Relaxed structures: RuAsTe

Films of RuAsTe with (001) faces were cut to different thicknesses. Each has the bulk's composition, and bare surfaces. The in-plane lattice was held at the bulk's, and all atoms relaxed.

RuAsTe (P21/c), relaxed in r2SCAN:
{"group": "P2_1/c", "cell": {"a": 6.395, "b": 6.328, "c": 6.439, "beta": 113.38}, "sites": [["As", "4e", 0.1462, 0.6437, 0.3309], ["Ru", "4e", 0.215, 0.509, 0.7056], ["Te", "4e", 0.3439, 0.1246, 0.6341]]}

RuAsTe (P21/c), relaxed in PBEsol:
{"group": "P2_1/c", "cell": {"a": 6.341, "b": 6.283, "c": 6.401, "beta": 113.71}, "sites": [["As", "4e", 0.1468, 0.6454, 0.33], ["Ru", "4e", 0.2157, 0.5082, 0.7047], ["Te", "4e", 0.3441, 0.1258, 0.6324]]}

The (001) surface of RuAsTe (P21/c), 5.9 Å film, relaxed in r2SCAN:
12
Lattice="6.3958 0 0 0 6.3265 0 0 0 17.3091" pbc="T T F"
Te 1.913 2.394 6.601
As 5.266 0.968 6.82
Ru 0.954 0.088 7.475
Ru 4.299 3.039 7.453
Te 3.392 5.5 7.478
As 0.108 4.118 7.723
As 3.692 2.208 9.587
Te 0.408 0.826 9.831
Ru 2.846 6.239 9.834
Ru 5.897 3.288 9.856
As 4.929 5.358 10.489
Te 1.887 3.933 10.708

The (001) surface of RuAsTe (P21/c), 5.9 Å film, relaxed in PBEsol:
12
Lattice="6.3413 0 0 0 6.2827 0 0 0 17.3091" pbc="T T F"
Te 1.913 2.375 6.631
As 5.24 0.985 6.855
Ru 0.964 0.096 7.488
Ru 4.267 3.026 7.462
Te 3.368 5.456 7.473
As 0.113 4.115 7.72
As 3.654 2.167 9.589
Te 0.399 0.826 9.837
Ru 5.842 3.257 9.847
Ru 2.803 6.187 9.821
As 4.869 5.298 10.454
Te 1.854 3.908 10.678

The (001) surface of RuAsTe (P21/c), 8.8 Å film, relaxed in r2SCAN:
18
Lattice="6.3958 0 0 0 6.3265 0 0 0 20.2394" pbc="T T F"
Te 1.837 2.364 6.48
As 5.048 0.947 6.887
Ru 0.77 0.01 7.097
Ru 4.167 3.025 7.498
As 6.386 4.068 7.595
Te 3.203 5.517 7.748
Te 0.578 0.811 9.5
As 3.732 2.247 9.671
Ru 5.95 3.226 9.867
Ru 2.948 0.062 10.373
As 5.165 5.41 10.568
Te 1.924 3.975 10.74
Te 5.694 2.354 12.492
As 2.512 0.905 12.644
Ru 4.731 6.188 12.741
Ru 1.732 3.174 13.142
As 3.85 4.11 13.352
Te 0.665 5.527 13.76

The (001) surface of RuAsTe (P21/c), 8.8 Å film, relaxed in PBEsol:
18
Lattice="6.3413 0 0 0 6.2827 0 0 0 20.2394" pbc="T T F"
Te 1.854 2.335 6.537
As 5.028 0.949 6.916
Ru 0.795 0.01 7.113
Ru 4.147 3.017 7.523
As 0.006 4.054 7.601
Te 3.19 5.472 7.79
Te 0.58 0.812 9.506
As 3.699 2.217 9.683
Ru 5.905 3.197 9.863
Ru 2.917 0.055 10.376
As 5.123 5.358 10.556
Te 1.9 3.953 10.733
Te 5.632 2.33 12.45
As 2.474 0.913 12.639
Ru 4.675 6.158 12.716
Ru 1.686 3.151 13.126
As 3.794 4.09 13.324
Te 0.627 5.476 13.703

The (001) surface of RuAsTe (P21/c), 11.7 Å film, relaxed in r2SCAN:
24
Lattice="6.3958 0 0 0 6.3265 0 0 0 23.1696" pbc="T T F"
Te 1.825 2.383 6.457
As 5.034 0.955 6.856
Ru 0.764 0.022 7.076
Ru 4.16 3.038 7.484
As 6.378 4.084 7.585
Te 3.2 5.527 7.75
Te 0.557 0.811 9.475
As 3.715 2.254 9.65
Ru 5.927 3.236 9.853
Ru 2.939 0.062 10.369
As 5.159 5.426 10.577
Te 1.929 3.958 10.78
Te 5.67 2.368 12.39
As 2.441 0.901 12.593
Ru 4.661 6.265 12.8
Ru 1.673 3.091 13.316
As 3.885 4.072 13.52
Te 0.647 5.515 13.695
Te 4.399 0.799 15.419
As 1.222 2.243 15.584
Ru 3.44 3.288 15.685
Ru 0.44 6.304 16.093
As 2.566 5.371 16.313
Te 5.775 3.943 16.713

The (001) surface of RuAsTe (P21/c), 11.7 Å film, relaxed in PBEsol:
24
Lattice="6.3413 0 0 0 6.2827 0 0 0 23.1696" pbc="T T F"
Te 1.852 2.354 6.529
As 5.026 0.957 6.899
Ru 0.799 0.022 7.105
Ru 4.15 3.029 7.522
As 0.009 4.069 7.608
Te 3.196 5.48 7.803
Te 0.572 0.815 9.493
As 3.692 2.224 9.672
Ru 5.895 3.21 9.864
Ru 2.919 0.054 10.384
As 5.129 5.377 10.579
Te 1.915 3.935 10.795
Te 5.62 2.347 12.374
As 2.407 0.905 12.591
Ru 4.617 6.228 12.785
Ru 1.64 3.073 13.306
As 3.843 4.059 13.498
Te 0.621 5.468 13.677
Te 4.339 0.803 15.367
As 1.185 2.214 15.562
Ru 3.385 3.254 15.648
Ru 0.395 6.26 16.065
As 2.509 5.326 16.271
Te 5.683 3.929 16.641

The (001) surface of RuAsTe (P21/c), 14.7 Å film, relaxed in r2SCAN:
30
Lattice="6.3958 0 0 0 6.3265 0 0 0 26.0999" pbc="T T F"
Te 1.817 2.378 6.437
As 5.024 0.951 6.841
Ru 0.756 0.011 7.054
Ru 4.151 3.032 7.473
As 6.367 4.075 7.571
Te 3.19 5.523 7.744
Te 0.543 0.8 9.456
As 3.702 2.249 9.638
Ru 5.918 3.226 9.839
Ru 2.928 0.053 10.357
As 5.148 5.413 10.568
Te 1.918 3.957 10.772
Te 5.65 2.37 12.37
As 2.424 0.898 12.574
Ru 4.639 6.259 12.789
Ru 1.663 3.096 13.311
As 3.878 4.061 13.526
Te 0.652 5.533 13.73
Te 4.384 0.793 15.328
As 1.154 2.25 15.532
Ru 3.374 3.216 15.743
Ru 0.384 0.062 16.261
As 2.6 5.412 16.462
Te 5.758 3.963 16.644
Te 3.111 2.36 18.356
As 6.331 0.912 18.529
Ru 2.151 6.195 18.627
Ru 5.546 3.174 19.046
As 1.278 4.115 19.259
Te 4.485 5.541 19.663

The (001) surface of RuAsTe (P21/c), 14.7 Å film, relaxed in PBEsol:
30
Lattice="6.3413 0 0 0 6.2827 0 0 0 26.0999" pbc="T T F"
Te 1.855 2.342 6.53
As 5.03 0.95 6.9
Ru 0.801 0.014 7.103
Ru 4.151 3.022 7.518
As 0.007 4.064 7.605
Te 3.198 5.475 7.809
Te 0.569 0.803 9.493
As 3.688 2.221 9.671
Ru 5.895 3.199 9.861
Ru 2.918 0.047 10.386
As 5.127 5.364 10.585
Te 1.914 3.935 10.799
Te 5.611 2.347 12.367
As 2.401 0.904 12.584
Ru 4.608 6.221 12.788
Ru 1.64 3.08 13.311
As 3.847 4.046 13.515
Te 0.637 5.489 13.733
Te 4.334 0.793 15.301
As 1.121 2.223 15.515
Ru 3.331 3.188 15.714
Ru 0.353 0.058 16.239
As 2.56 5.362 16.429
Te 5.68 3.944 16.607
Te 3.05 2.334 18.29
As 6.241 0.923 18.495
Ru 2.097 6.164 18.581
Ru 5.447 3.155 18.997
As 1.219 4.092 19.2
Te 4.393 5.484 19.57
